Relaxed structures: Hf2ZrCN2

Films of Hf2ZrCN2 with (10-10) faces were cut to different thicknesses. Each has the bulk's composition, and bare surfaces. Indices refer to the conventional cell of the ordered crystal (P-3m1). The in-plane lattice was held at the bulk's, and all atoms relaxed.

Hf2ZrCN2 (P-3m1), relaxed in PBE (Quantum ESPRESSO):
{"group": "P-3m1", "cell": {"a": 3.254, "c": 7.96}, "sites": [["C", "1b", 0, 0, 0.5], ["Hf", "2d", "1/3", "2/3", 0.3354], ["N", "2d", "1/3", "2/3", 0.8328], ["Zr", "1a", 0, 0, 0]]}

The (10-10) surface of Hf2ZrCN2 (P-3m1), 5.6 Å film, relaxed in PBE (Quantum ESPRESSO):
12
Lattice="3.2541 0 0 0 7.9595 0 0 0 17.6918" pbc="T T F"
Hf 0 2.578 6.743
N 0 6.743 6.738
C 1.627 3.827 7.44
Zr 1.627 7.788 7.375
Hf 0 5.272 8.206
N 0 1.348 8.404
N 1.627 6.611 9.288
Hf 1.627 2.687 9.485
Zr 0 0.171 10.316
C 0 4.132 10.252
Hf 1.627 5.382 10.949
N 1.627 1.217 10.954

The (10-10) surface of Hf2ZrCN2 (P-3m1), 8.4 Å film, relaxed in PBE (Quantum ESPRESSO):
18
Lattice="3.2541 0 0 0 7.9595 0 0 0 20.5068" pbc="T T F"
Hf 0 2.6 6.709
N 0 6.709 6.749
Zr 1.627 7.77 7.34
C 1.627 3.837 7.438
Hf 0 5.258 8.264
N 0 1.352 8.383
N 1.627 6.645 9.289
Hf 1.627 2.644 9.412
Zr 0 0 10.253
C 0 3.98 10.253
Hf 1.627 5.315 11.094
N 1.627 1.314 11.218
N 0 6.608 12.123
Hf 0 2.701 12.243
C 1.627 4.123 13.069
Zr 1.627 0.19 13.167
N 0 1.25 13.758
Hf 0 5.359 13.798

The (10-10) surface of Hf2ZrCN2 (P-3m1), 11.3 Å film, relaxed in PBE (Quantum ESPRESSO):
24
Lattice="3.2541 0 0 0 7.9595 0 0 0 23.3219" pbc="T T F"
Hf 0 2.617 6.699
N 0 6.711 6.751
Zr 1.627 7.781 7.311
C 1.627 3.846 7.427
Hf 0 5.274 8.291
N 0 1.345 8.377
N 1.627 6.638 9.284
Hf 1.627 2.654 9.394
Zr 0 7.952 10.219
C 0 3.982 10.257
N 1.627 1.31 11.209
Hf 1.627 5.281 11.162
N 0 6.65 12.113
Hf 0 2.678 12.159
Zr 1.627 0.008 13.103
C 1.627 3.977 13.065
Hf 0 5.306 13.928
N 0 1.322 14.038
N 1.627 6.615 14.944
Hf 1.627 2.686 15.031
C 0 4.113 15.895
Zr 0 0.179 16.011
N 1.627 1.249 16.571
Hf 1.627 5.342 16.623
